Relaxed structures: BaAg4Zn4

Films of BaAg4Zn4 were cut with (001) or (101) faces. Each has the bulk's composition, and bare surfaces. Indices refer to the conventional cell of the ordered crystal (I4/m). The in-plane lattice was held at the bulk's, and all atoms relaxed.

BaAg4Zn4 (I4/m), relaxed in PBEsol:
{"group": "I4/m", "cell": {"a": 9.072, "c": 4.5}, "sites": [["Ag", "8h", 0.0937, 0.3836, 0.5], ["Ba", "2a", 0, 0, 0], ["Zn", "8h", 0.1725, 0.7223, 0.5]]}

The (001) surface of BaAg4Zn4 (I4/m), 9.1 Å film, relaxed in r2SCAN:
36
Lattice="9.2474 0 0 0 9.2474 0 0 0 19.8016" pbc="T T F"
Zn 2.885 1.728 6.333
Zn 7.519 2.885 6.333
Zn 1.728 6.362 6.333
Zn 6.362 7.519 6.333
Ag 5.632 1.002 6.449
Ag 1.002 3.615 6.449
Ag 8.246 5.632 6.449
Ag 3.615 8.246 6.449
Ba 0 0 7.414
Ba 4.624 4.624 7.366
Ag 3.666 0.974 8.727
Ag 8.273 3.666 8.727
Ag 0.974 5.582 8.727
Ag 5.582 8.273 8.727
Zn 6.418 1.814 8.802
Zn 1.814 2.829 8.802
Zn 7.433 6.418 8.802
Zn 2.829 7.433 8.802
Zn 2.81 1.795 11
Zn 7.453 2.81 11
Zn 1.795 6.438 11
Zn 6.438 7.453 11
Ag 5.598 0.958 11.075
Ag 0.958 3.65 11.075
Ag 8.289 5.598 11.075
Ag 3.65 8.289 11.075
Ba 0 0 12.436
Ba 4.624 4.624 12.388
Ag 3.622 1.009 13.353
Ag 8.239 3.622 13.353
Ag 1.009 5.625 13.353
Ag 5.625 8.239 13.353
Zn 6.352 1.739 13.468
Zn 1.739 2.895 13.468
Zn 7.509 6.352 13.468
Zn 2.895 7.509 13.468

The (001) surface of BaAg4Zn4 (I4/m), 9.1 Å film, relaxed in PBEsol:
36
Lattice="9.0661 0 0 0 9.0661 0 0 0 19.8016" pbc="T T F"
Zn 2.843 1.688 6.297
Zn 7.378 2.843 6.297
Zn 1.688 6.223 6.297
Zn 6.223 7.378 6.297
Ag 5.524 0.991 6.439
Ag 0.991 3.542 6.439
Ag 8.076 5.524 6.439
Ag 3.542 8.076 6.439
Ba 0 0 7.444
Ba 4.533 4.533 7.435
Ag 3.58 0.956 8.711
Ag 8.111 3.58 8.711
Ag 0.956 5.486 8.711
Ag 5.486 8.111 8.711
Zn 6.285 1.754 8.806
Zn 1.754 2.782 8.806
Zn 7.312 6.285 8.806
Zn 2.782 7.312 8.806
Zn 2.779 1.751 10.996
Zn 7.315 2.779 10.996
Zn 1.751 6.287 10.996
Zn 6.287 7.315 10.996
Ag 5.489 0.953 11.09
Ag 0.953 3.577 11.09
Ag 8.113 5.489 11.09
Ag 3.577 8.113 11.09
Ba 0 0 12.367
Ba 4.533 4.533 12.358
Ag 3.542 0.991 13.362
Ag 8.075 3.542 13.362
Ag 0.991 5.524 13.362
Ag 5.524 8.075 13.362
Zn 6.221 1.69 13.504
Zn 1.69 2.845 13.504
Zn 7.376 6.221 13.504
Zn 2.845 7.376 13.504

The (101) surface of BaAg4Zn4 (I4/m), 8.1 Å film, relaxed in r2SCAN:
18
Lattice="6.9085 0.0264 0 -0.7458 6.8682 0 0 0 20.3364" pbc="T T F"
Ag 4.51 3.721 7.136
Zn 2.168 2.44 7.201
Ag 6.546 1.755 7.661
Ba 0.891 5.68 7.675
Zn 4.463 6.237 7.805
Ag 4.014 1.42 8.861
Zn 3.249 4.003 9.364
Zn 1.328 2.361 9.603
Ag 5.829 3.544 9.815
Ag 4.205 6.093 10.522
Zn 2.542 0.381 10.733
Zn -0.125 5.608 10.972
Ag -0.143 1.322 11.475
Zn 5.57 3.4 12.532
Ag 4.232 1.014 12.676
Ba 2.234 3.93 12.661
Zn 1.702 0.302 13.135
Ag 5.523 5.915 13.2

The (101) surface of BaAg4Zn4 (I4/m), 8.1 Å film, relaxed in PBEsol:
18
Lattice="6.7946 0.0066 0 -0.7527 6.7528 0 0 0 20.3364" pbc="T T F"
Ag 4.369 3.661 7.104
Zn 2.027 2.423 7.166
Ag 6.341 1.743 7.69
Zn 4.18 6.171 7.699
Ba 0.648 5.6 7.783
Ag 3.823 1.439 8.834
Zn 3.106 4.083 9.286
Zn 1.272 2.363 9.6
Ag 5.59 3.377 9.908
Ag 4.251 6.066 10.428
Zn 2.527 0.321 10.736
Zn -0.06 5.354 11.051
Ag -0.024 1.245 11.502
Ag 4.252 0.948 12.646
Zn 5.661 3.272 12.637
Ba 2.399 3.838 12.554
Zn 1.772 0.261 13.171
Ag 5.472 5.783 13.232
